Relaxed structures: Li3Y3Pd2PtSi3

The Pt and Pd atoms of Li3Y3Pd2PtSi3 were arranged in different patterns on the sites that they share. All patterns used one cell of 24 atoms with 6 of these sites, and the atoms and the lattice relaxed.

Li3Y3Pd2PtSi3 (Cm), Imm2 order, relaxed in PBEsol (VASP):
{"group": "Cm", "cell": {"a": 7.811, "b": 13.532, "c": 4.509, "beta": 125.23}, "sites": [["Li", "2a", 0.0043, 0, 0.0039], ["Li", "4b", 0.4982, 0.1639, 0.9979], ["Pd", "4b", 0.0017, 0.1659, 0.5019], ["Pt", "2a", 0.4959, 0, 0.4961], ["Si", "2a", 0.2527, 0, 0.7527], ["Si", "4b", 0.2488, 0.3345, 0.7489], ["Y", "2a", 0.2532, 0.5, 0.2532], ["Y", "4b", 0.2483, 0.1688, 0.2483]]}

Li3Y3Pd2PtSi3 (Cc), relaxed in SOGGA11 (VASP):
{"group": "Cc", "cell": {"a": 7.923, "b": 13.696, "c": 7.906, "beta": 109.4}, "sites": [["Li", "4a", 0.0792, 0.0806, 0.4957], ["Li", "4a", 0.0834, 0.2481, 0.9972], ["Li", "4a", 0.091, 0.4176, 0.4988], ["Pd", "4a", 0.3331, 0.0837, 0.2462], ["Pd", "4a", 0.3374, 0.2516, 0.7467], ["Pt", "4a", 0.3393, 0.4184, 0.2515], ["Si", "4a", 0.4587, 0.4183, 0.6207], ["Si", "4a", 0.4594, 0.2519, 0.1234], ["Si", "4a", 0.4635, 0.0834, 0.6238], ["Y", "4a", 0.2082, 0.4153, 0.8729], ["Y", "4a", 0.2101, 0.2494, 0.373], ["Y", "4a", 0.2141, 0.0837, 0.8726]]}

Li3Y3Pd2PtSi3 (Cm), Cm order, relaxed in SOGGA11 (VASP):
{"group": "Cm", "cell": {"a": 7.903, "b": 13.692, "c": 7.928, "beta": 109.43}, "sites": [["Li", "2a", 0.3258, 0, 0.9959], ["Li", "2a", 0.3371, 0.5, 0.5046], ["Li", "4b", 0.3297, 0.1693, 0.5039], ["Li", "4b", 0.3298, 0.3328, 0.9993], ["Pd", "2a", 0.0773, 0, 0.2504], ["Pd", "2a", 0.0835, 0.5, 0.7587], ["Pd", "4b", 0.0822, 0.3318, 0.2511], ["Pt", "4b", 0.0824, 0.1665, 0.7542], ["Si", "2a", 0.4559, 0, 0.3762], ["Si", "2a", 0.4581, 0.5, 0.8763], ["Si", "4b", 0.4544, 0.1685, 0.8763], ["Si", "4b", 0.4568, 0.3334, 0.3793], ["Y", "2a", 0.2047, 0.5, 0.1286], ["Y", "2a", 0.2086, 0, 0.6254], ["Y", "4b", 0.2048, 0.3346, 0.6263], ["Y", "4b", 0.207, 0.1661, 0.1289]]}
